Relaxed structures: Hf4ZrSSe9

One point defect at a time was put into Hf4ZrSSe9: Hf vacancy (site 1 of 4); Zr-on-Hf antisite (site 3 of 4); Zr-on-Hf antisite (site 4 of 4). The perfect cell has 45 atoms. Its lattice was held, and the atoms relaxed.

A neutral Hf vacancy (site 1 of 4) in Hf4ZrSSe9 (P3m1), 45-atom cell, spin-polarized, relaxed in r2SCAN+D3(BJ):
{"group": "P31m", "cell": {"a": 6.491, "c": 30.83}, "sites": [["Hf", "1a", 0, 0, 0.1952], ["Hf", "1a", 0, 0, 0.3995], ["Hf", "1a", 0, 0, 0.604], ["Hf", "2b", "1/3", "2/3", 0.1954], ["Hf", "2b", "1/3", "2/3", 0.3995], ["Hf", "2b", "1/3", "2/3", 0.604], ["Hf", "2b", "1/3", "2/3", 0.9983], ["S", "3c", 0, 0.6673, 0.7557], ["Se", "3c", 0, 0.3215, 0.0453], ["Se", "3c", 0, 0.3329, 0.246], ["Se", "3c", 0, 0.3333, 0.4501], ["Se", "3c", 0, 0.3333, 0.6547], ["Se", "3c", 0, 0.3342, 0.8528], ["Se", "3c", 0, 0.6661, 0.1447], ["Se", "3c", 0, 0.6667, 0.3488], ["Se", "3c", 0, 0.6667, 0.5534], ["Se", "3c", 0, 0.6784, 0.951], ["Zr", "1a", 0, 0, 0.8007], ["Zr", "2b", "1/3", "2/3", 0.8003]]}

A neutral Hf vacancy (site 1 of 4) in Hf4ZrSSe9 (P3m1), 45-atom cell, spin-polarized, relaxed in rVV10:
{"group": "P31m", "cell": {"a": 6.564, "c": 30.806}, "sites": [["Hf", "1a", 0, 0, 0.1956], ["Hf", "1a", 0, 0, 0.3996], ["Hf", "1a", 0, 0, 0.604], ["Hf", "2b", "1/3", "2/3", 0.1958], ["Hf", "2b", "1/3", "2/3", 0.3996], ["Hf", "2b", "1/3", "2/3", 0.604], ["Hf", "2b", "1/3", "2/3", 0.9982], ["S", "3c", 0, 0.6672, 0.7547], ["Se", "3c", 0, 0.3229, 0.0464], ["Se", "3c", 0, 0.3329, 0.2474], ["Se", "3c", 0, 0.3333, 0.4513], ["Se", "3c", 0, 0.3333, 0.6556], ["Se", "3c", 0, 0.3342, 0.8533], ["Se", "3c", 0, 0.6661, 0.144], ["Se", "3c", 0, 0.6667, 0.3478], ["Se", "3c", 0, 0.6667, 0.5522], ["Se", "3c", 0, 0.6771, 0.9499], ["Zr", "1a", 0, 0, 0.8001], ["Zr", "2b", "1/3", "2/3", 0.7998]]}

A neutral Hf vacancy (site 1 of 4) in Hf4ZrSSe9 (P3m1), 45-atom cell, spin-polarized, relaxed in r2SCAN+D3(BJ)-ATM:
{"group": "P31m", "cell": {"a": 6.5, "c": 31.028}, "sites": [["Hf", "1a", 0, 0, 0.3959], ["Hf", "1a", 0, 0, 0.6006], ["Hf", "1a", 0, 0, 0.8051], ["Hf", "2b", "1/3", "2/3", 0.0017], ["Hf", "2b", "1/3", "2/3", 0.3959], ["Hf", "2b", "1/3", "2/3", 0.6006], ["Hf", "2b", "1/3", "2/3", 0.8048], ["S", "3c", 0, 0.6672, 0.2438], ["Se", "3c", 0, 0.322, 0.9549], ["Se", "3c", 0, 0.3329, 0.7546], ["Se", "3c", 0, 0.3333, 0.5503], ["Se", "3c", 0, 0.3333, 0.3456], ["Se", "3c", 0, 0.3342, 0.1474], ["Se", "3c", 0, 0.6661, 0.8552], ["Se", "3c", 0, 0.6667, 0.6509], ["Se", "3c", 0, 0.6667, 0.4462], ["Se", "3c", 0, 0.6778, 0.0486], ["Zr", "1a", 0, 0, 0.199], ["Zr", "2b", "1/3", "2/3", 0.1994]]}

A neutral Zr-on-Hf antisite (site 3 of 4) in Hf4ZrSSe9 (P3m1), 45-atom cell, relaxed in r2SCAN+D3(BJ):
{"group": "P31m", "cell": {"a": 6.491, "c": 30.83}, "sites": [["Hf", "1a", 0, 0, 0.1997], ["Hf", "1a", 0, 0, 0.6024], ["Hf", "1a", 0, 0, 0.9982], ["Hf", "2b", "1/3", "2/3", 0.1997], ["Hf", "2b", "1/3", "2/3", 0.4011], ["Hf", "2b", "1/3", "2/3", 0.6024], ["Hf", "2b", "1/3", "2/3", 0.9982], ["S", "3c", 0, "2/3", 0.7513], ["Se", "3c", 0, 0.3333, 0.2503], ["Se", "3c", 0, "1/3", 0.0488], ["Se", "3c", 0, "1/3", 0.8482], ["Se", "3c", 0, 0.3334, 0.653], ["Se", "3c", 0, 0.336, 0.4519], ["Se", "3c", 0, 0.664, 0.3503], ["Se", "3c", 0, 0.6666, 0.1492], ["Se", "3c", 0, "2/3", 0.9477], ["Se", "3c", 0, 0.6667, 0.5519], ["Zr", "1a", 0, 0, 0.4011], ["Zr", "1a", 0, 0, 0.796], ["Zr", "2b", "1/3", "2/3", 0.796]]}

A neutral Zr-on-Hf antisite (site 3 of 4) in Hf4ZrSSe9 (P3m1), 45-atom cell, relaxed in rVV10:
{"group": "P31m", "cell": {"a": 6.564, "c": 30.806}, "sites": [["Hf", "1a", 0, 0, 0.1997], ["Hf", "1a", 0, 0, 0.6025], ["Hf", "1a", 0, 0, 0.9982], ["Hf", "2b", "1/3", "2/3", 0.1997], ["Hf", "2b", "1/3", "2/3", 0.4012], ["Hf", "2b", "1/3", "2/3", 0.6025], ["Hf", "2b", "1/3", "2/3", 0.9982], ["S", "3c", 0, 0.6667, 0.7507], ["Se", "3c", 0, 0.3333, 0.2513], ["Se", "3c", 0, "1/3", 0.0498], ["Se", "3c", 0, "1/3", 0.849], ["Se", "3c", 0, 0.3333, 0.6541], ["Se", "3c", 0, 0.3356, 0.453], ["Se", "3c", 0, 0.6644, 0.3493], ["Se", "3c", 0, 0.6667, 0.1481], ["Se", "3c", 0, "2/3", 0.9466], ["Se", "3c", 0, 0.6667, 0.5509], ["Zr", "1a", 0, 0, 0.4012], ["Zr", "1a", 0, 0, 0.7957], ["Zr", "2b", "1/3", "2/3", 0.7957]]}

A neutral Zr-on-Hf antisite (site 3 of 4) in Hf4ZrSSe9 (P3m1), 45-atom cell, relaxed in r2SCAN+D3(BJ)-ATM:
{"group": "P31m", "cell": {"a": 6.5, "c": 31.028}, "sites": [["Hf", "1a", 0, 0, 0.0017], ["Hf", "1a", 0, 0, 0.3975], ["Hf", "1a", 0, 0, 0.8003], ["Hf", "2b", "1/3", "2/3", 0.0017], ["Hf", "2b", "1/3", "2/3", 0.3975], ["Hf", "2b", "1/3", "2/3", 0.5989], ["Hf", "2b", "1/3", "2/3", 0.8003], ["S", "3c", 0, "2/3", 0.2484], ["Se", "3c", 0, 0.3333, 0.7501], ["Se", "3c", 0, "1/3", 0.1522], ["Se", "3c", 0, "1/3", 0.9515], ["Se", "3c", 0, 0.3334, 0.3473], ["Se", "3c", 0, 0.336, 0.5485], ["Se", "3c", 0, 0.664, 0.6494], ["Se", "3c", 0, 0.6666, 0.8505], ["Se", "3c", 0, "2/3", 0.0519], ["Se", "3c", 0, 0.6667, 0.4477], ["Zr", "1a", 0, 0, 0.204], ["Zr", "1a", 0, 0, 0.5989], ["Zr", "2b", "1/3", "2/3", 0.204]]}

A neutral Zr-on-Hf antisite (site 4 of 4) in Hf4ZrSSe9 (P3m1), 45-atom cell, relaxed in r2SCAN+D3(BJ):
{"group": "P31m", "cell": {"a": 6.491, "c": 30.83}, "sites": [["Hf", "1a", 0, 0, 0.1997], ["Hf", "1a", 0, 0, 0.4011], ["Hf", "1a", 0, 0, 0.9982], ["Hf", "2b", "1/3", "2/3", 0.1997], ["Hf", "2b", "1/3", "2/3", 0.4011], ["Hf", "2b", "1/3", "2/3", 0.6025], ["Hf", "2b", "1/3", "2/3", 0.9982], ["S", "3c", 0, 0.6667, 0.7513], ["Se", "3c", 0, 0.3333, 0.4517], ["Se", "3c", 0, 0.3333, 0.8481], ["Se", "3c", 0, "1/3", 0.0488], ["Se", "3c", 0, "1/3", 0.2502], ["Se", "3c", 0, 0.336, 0.6533], ["Se", "3c", 0, 0.664, 0.5517], ["Se", "3c", 0, 0.6666, 0.3506], ["Se", "3c", 0, "2/3", 0.1491], ["Se", "3c", 0, "2/3", 0.9477], ["Zr", "1a", 0, 0, 0.6025], ["Zr", "1a", 0, 0, 0.796], ["Zr", "2b", "1/3", "2/3", 0.796]]}

A neutral Zr-on-Hf antisite (site 4 of 4) in Hf4ZrSSe9 (P3m1), 45-atom cell, relaxed in rVV10:
{"group": "P31m", "cell": {"a": 6.564, "c": 30.806}, "sites": [["Hf", "1a", 0, 0, 0.1997], ["Hf", "1a", 0, 0, 0.4011], ["Hf", "1a", 0, 0, 0.9982], ["Hf", "2b", "1/3", "2/3", 0.1997], ["Hf", "2b", "1/3", "2/3", 0.4011], ["Hf", "2b", "1/3", "2/3", 0.6026], ["Hf", "2b", "1/3", "2/3", 0.9982], ["S", "3c", 0, 0.6667, 0.7507], ["Se", "3c", 0, 0.3333, 0.4528], ["Se", "3c", 0, 0.3333, 0.849], ["Se", "3c", 0, "1/3", 0.0498], ["Se", "3c", 0, "1/3", 0.2513], ["Se", "3c", 0, 0.3356, 0.6544], ["Se", "3c", 0, 0.6643, 0.5507], ["Se", "3c", 0, 0.6667, 0.3495], ["Se", "3c", 0, 0.6667, 0.1481], ["Se", "3c", 0, "2/3", 0.9466], ["Zr", "1a", 0, 0, 0.6025], ["Zr", "1a", 0, 0, 0.7957], ["Zr", "2b", "1/3", "2/3", 0.7957]]}

A neutral Zr-on-Hf antisite (site 4 of 4) in Hf4ZrSSe9 (P3m1), 45-atom cell, relaxed in r2SCAN+D3(BJ)-ATM:
{"group": "P31m", "cell": {"a": 6.5, "c": 31.028}, "sites": [["Hf", "1a", 0, 0, 0.0018], ["Hf", "1a", 0, 0, 0.5989], ["Hf", "1a", 0, 0, 0.8003], ["Hf", "2b", "1/3", "2/3", 0.0018], ["Hf", "2b", "1/3", "2/3", 0.3975], ["Hf", "2b", "1/3", "2/3", 0.5989], ["Hf", "2b", "1/3", "2/3", 0.8003], ["S", "3c", 0, 0.6667, 0.2484], ["Se", "3c", 0, 0.3333, 0.5487], ["Se", "3c", 0, 0.3333, 0.1522], ["Se", "3c", 0, 0.3333, 0.7501], ["Se", "3c", 0, 0.3333, 0.9516], ["Se", "3c", 0, 0.336, 0.3471], ["Se", "3c", 0, 0.664, 0.448], ["Se", "3c", 0, 0.6666, 0.6491], ["Se", "3c", 0, 0.6667, 0.052], ["Se", "3c", 0, 0.6667, 0.8505], ["Zr", "1a", 0, 0, 0.204], ["Zr", "1a", 0, 0, 0.3976], ["Zr", "2b", "1/3", "2/3", 0.204]]}
